Relaxed structures: La4PAsSb2

A uniaxial stress strained La4PAsSb2 along [001]. Positive strain is tensile. Indices refer to the conventional cell of the ordered crystal (P2/m). The atoms and the rest of the lattice relaxed, so that the only stress is the imposed one.

La4PAsSb2 (P2/m), relaxed in HISS+SOC:
{"group": "P2/m", "cell": {"a": 7.725, "b": 4.462, "c": 7.783, "beta": 109.31}, "sites": [["As", "1f", 0, 0.5, 0.5], ["La", "2m", 0.2473, 0, 0.7338], ["La", "2n", 0.2584, 0.5, 0.2678], ["P", "1g", 0.5, 0, 0.5], ["Sb", "1a", 0, 0, 0], ["Sb", "1e", 0.5, 0.5, 0]]}

La4PAsSb2 (P2/m), -1% uniaxial strain along [001], relaxed in r2SCAN:
{"group": "P2/m", "cell": {"a": 7.731, "b": 4.485, "c": 7.777, "beta": 109.28}, "sites": [["As", "1e", 0.5, 0.5, 0], ["La", "2m", 0.2665, 0, 0.7529], ["La", "2n", 0.268, 0.5, 0.2584], ["P", "1g", 0.5, 0, 0.5], ["Sb", "1a", 0, 0, 0], ["Sb", "1f", 0, 0.5, 0.5]]}

La4PAsSb2 (P2/m), -1% uniaxial strain along [001], relaxed in PBEsol:
{"group": "P2/m", "cell": {"a": 7.619, "b": 4.409, "c": 7.65, "beta": 109.26}, "sites": [["As", "1e", 0.5, 0.5, 0], ["La", "2m", 0.2673, 0, 0.753], ["La", "2n", 0.2692, 0.5, 0.2592], ["P", "1g", 0.5, 0, 0.5], ["Sb", "1a", 0, 0, 0], ["Sb", "1f", 0, 0.5, 0.5]]}

La4PAsSb2 (P2/m), -1% uniaxial strain along [001], relaxed in HSE06:
{"group": "P2/m", "cell": {"a": 7.701, "b": 4.467, "c": 7.741, "beta": 109.27}, "sites": [["As", "1e", 0.5, 0.5, 0], ["La", "2m", 0.2664, 0, 0.7527], ["La", "2n", 0.268, 0.5, 0.2586], ["P", "1g", 0.5, 0, 0.5], ["Sb", "1a", 0, 0, 0], ["Sb", "1f", 0, 0.5, 0.5]]}

La4PAsSb2 (P2/m), -1% uniaxial strain along [001], relaxed in HISS+SOC:
{"group": "P2/m", "cell": {"a": 7.706, "b": 4.472, "c": 7.749, "beta": 109.28}, "sites": [["As", "1e", 0.5, 0.5, 0], ["La", "2m", 0.2663, 0, 0.7527], ["La", "2n", 0.2678, 0.5, 0.2584], ["P", "1g", 0.5, 0, 0.5], ["Sb", "1a", 0, 0, 0], ["Sb", "1f", 0, 0.5, 0.5]]}

La4PAsSb2 (P2/m), -0.5% uniaxial strain along [001], relaxed in r2SCAN:
{"group": "P2/m", "cell": {"a": 7.764, "b": 4.48, "c": 7.77, "beta": 109.29}, "sites": [["As", "1f", 0, 0.5, 0.5], ["La", "2m", 0.2471, 0, 0.7336], ["La", "2n", 0.2584, 0.5, 0.268], ["P", "1g", 0.5, 0, 0.5], ["Sb", "1a", 0, 0, 0], ["Sb", "1e", 0.5, 0.5, 0]]}

La4PAsSb2 (P2/m), -0.5% uniaxial strain along [001], relaxed in PBEsol:
{"group": "P2/m", "cell": {"a": 7.635, "b": 4.403, "c": 7.658, "beta": 109.25}, "sites": [["As", "1f", 0, 0.5, 0.5], ["La", "2m", 0.247, 0, 0.7327], ["La", "2n", 0.2592, 0.5, 0.2692], ["P", "1g", 0.5, 0, 0.5], ["Sb", "1a", 0, 0, 0], ["Sb", "1e", 0.5, 0.5, 0]]}

La4PAsSb2 (P2/m), -0.5% uniaxial strain along [001], relaxed in HSE06:
{"group": "P2/m", "cell": {"a": 7.728, "b": 4.462, "c": 7.74, "beta": 109.28}, "sites": [["As", "1f", 0, 0.5, 0.5], ["La", "2m", 0.2473, 0, 0.7336], ["La", "2n", 0.2586, 0.5, 0.268], ["P", "1g", 0.5, 0, 0.5], ["Sb", "1a", 0, 0, 0], ["Sb", "1e", 0.5, 0.5, 0]]}

La4PAsSb2 (P2/m), -0.5% uniaxial strain along [001], relaxed in HISS+SOC:
{"group": "P2/m", "cell": {"a": 7.737, "b": 4.467, "c": 7.745, "beta": 109.29}, "sites": [["As", "1f", 0, 0.5, 0.5], ["La", "2m", 0.2473, 0, 0.7338], ["La", "2n", 0.2584, 0.5, 0.2678], ["P", "1g", 0.5, 0, 0.5], ["Sb", "1a", 0, 0, 0], ["Sb", "1e", 0.5, 0.5, 0]]}

La4PAsSb2 (P2/m), +0.5% uniaxial strain along [001], relaxed in r2SCAN:
{"group": "P2/m", "cell": {"a": 7.738, "b": 4.47, "c": 7.848, "beta": 109.33}, "sites": [["As", "1f", 0, 0.5, 0.5], ["La", "2m", 0.2471, 0, 0.7337], ["La", "2n", 0.2584, 0.5, 0.268], ["P", "1g", 0.5, 0, 0.5], ["Sb", "1a", 0, 0, 0], ["Sb", "1e", 0.5, 0.5, 0]]}

La4PAsSb2 (P2/m), +0.5% uniaxial strain along [001], relaxed in PBEsol:
{"group": "P2/m", "cell": {"a": 7.604, "b": 4.393, "c": 7.735, "beta": 109.25}, "sites": [["As", "1f", 0, 0.5, 0.5], ["La", "2m", 0.2471, 0, 0.7327], ["La", "2n", 0.2592, 0.5, 0.2692], ["P", "1g", 0.5, 0, 0.5], ["Sb", "1a", 0, 0, 0], ["Sb", "1e", 0.5, 0.5, 0]]}

La4PAsSb2 (P2/m), +0.5% uniaxial strain along [001], relaxed in HSE06:
{"group": "P2/m", "cell": {"a": 7.703, "b": 4.452, "c": 7.817, "beta": 109.32}, "sites": [["As", "1f", 0, 0.5, 0.5], ["La", "2m", 0.2473, 0, 0.7337], ["La", "2n", 0.2586, 0.5, 0.2681], ["P", "1g", 0.5, 0, 0.5], ["Sb", "1a", 0, 0, 0], ["Sb", "1e", 0.5, 0.5, 0]]}

La4PAsSb2 (P2/m), +0.5% uniaxial strain along [001], relaxed in HISS+SOC:
{"group": "P2/m", "cell": {"a": 7.713, "b": 4.458, "c": 7.823, "beta": 109.34}, "sites": [["As", "1f", 0, 0.5, 0.5], ["La", "2m", 0.2473, 0, 0.7339], ["La", "2n", 0.2584, 0.5, 0.2678], ["P", "1g", 0.5, 0, 0.5], ["Sb", "1a", 0, 0, 0], ["Sb", "1e", 0.5, 0.5, 0]]}

La4PAsSb2 (P2/m), +1% uniaxial strain along [001], relaxed in r2SCAN:
{"group": "P2/m", "cell": {"a": 7.726, "b": 4.465, "c": 7.887, "beta": 109.36}, "sites": [["As", "1f", 0, 0.5, 0.5], ["La", "2m", 0.2471, 0, 0.7337], ["La", "2n", 0.2585, 0.5, 0.2681], ["P", "1g", 0.5, 0, 0.5], ["Sb", "1a", 0, 0, 0], ["Sb", "1e", 0.5, 0.5, 0]]}

La4PAsSb2 (P2/m), +1% uniaxial strain along [001], relaxed in PBEsol:
{"group": "P2/m", "cell": {"a": 7.588, "b": 4.388, "c": 7.773, "beta": 109.26}, "sites": [["As", "1f", 0, 0.5, 0.5], ["La", "2m", 0.2471, 0, 0.7327], ["La", "2n", 0.2592, 0.5, 0.2693], ["P", "1g", 0.5, 0, 0.5], ["Sb", "1a", 0, 0, 0], ["Sb", "1e", 0.5, 0.5, 0]]}

La4PAsSb2 (P2/m), +1% uniaxial strain along [001], relaxed in HSE06:
{"group": "P2/m", "cell": {"a": 7.69, "b": 4.448, "c": 7.856, "beta": 109.35}, "sites": [["As", "1f", 0, 0.5, 0.5], ["La", "2m", 0.2473, 0, 0.7337], ["La", "2n", 0.2586, 0.5, 0.2681], ["P", "1g", 0.5, 0, 0.5], ["Sb", "1a", 0, 0, 0], ["Sb", "1e", 0.5, 0.5, 0]]}

La4PAsSb2 (P2/m), +1% uniaxial strain along [001], relaxed in HISS+SOC:
{"group": "P2/m", "cell": {"a": 7.702, "b": 4.453, "c": 7.862, "beta": 109.38}, "sites": [["As", "1f", 0, 0.5, 0.5], ["La", "2m", 0.2473, 0, 0.7339], ["La", "2n", 0.2584, 0.5, 0.2679], ["P", "1g", 0.5, 0, 0.5], ["Sb", "1a", 0, 0, 0], ["Sb", "1e", 0.5, 0.5, 0]]}

La4PAsSb2 (P2/m), +1% uniaxial strain along [001], other dimensions held, relaxed in r2SCAN:
{"group": "P2/m", "cell": {"a": 7.759, "b": 4.475, "c": 7.887, "beta": 109.49}, "sites": [["As", "1f", 0, 0.5, 0.5], ["La", "2m", 0.247, 0, 0.7337], ["La", "2n", 0.2585, 0.5, 0.268], ["P", "1g", 0.5, 0, 0.5], ["Sb", "1a", 0, 0, 0], ["Sb", "1e", 0.5, 0.5, 0]]}

La4PAsSb2 (P2/m), +1% uniaxial strain along [001], other dimensions held, relaxed in PBEsol:
{"group": "P2/m", "cell": {"a": 7.627, "b": 4.398, "c": 7.773, "beta": 109.43}, "sites": [["As", "1f", 0, 0.5, 0.5], ["La", "2m", 0.247, 0, 0.7328], ["La", "2n", 0.2592, 0.5, 0.2692], ["P", "1g", 0.5, 0, 0.5], ["Sb", "1a", 0, 0, 0], ["Sb", "1e", 0.5, 0.5, 0]]}

La4PAsSb2 (P2/m), +1% uniaxial strain along [001], other dimensions held, relaxed in HSE06:
{"group": "P2/m", "cell": {"a": 7.724, "b": 4.457, "c": 7.856, "beta": 109.47}, "sites": [["As", "1f", 0, 0.5, 0.5], ["La", "2m", 0.2472, 0, 0.7338], ["La", "2n", 0.2586, 0.5, 0.2681], ["P", "1g", 0.5, 0, 0.5], ["Sb", "1a", 0, 0, 0], ["Sb", "1e", 0.5, 0.5, 0]]}

La4PAsSb2 (P2/m), +1% uniaxial strain along [001], other dimensions held, relaxed in HISS+SOC:
{"group": "P2/m", "cell": {"a": 7.734, "b": 4.462, "c": 7.862, "beta": 109.49}, "sites": [["As", "1f", 0, 0.5, 0.5], ["La", "2m", 0.2472, 0, 0.7339], ["La", "2n", 0.2585, 0.5, 0.2678], ["P", "1g", 0.5, 0, 0.5], ["Sb", "1a", 0, 0, 0], ["Sb", "1e", 0.5, 0.5, 0]]}
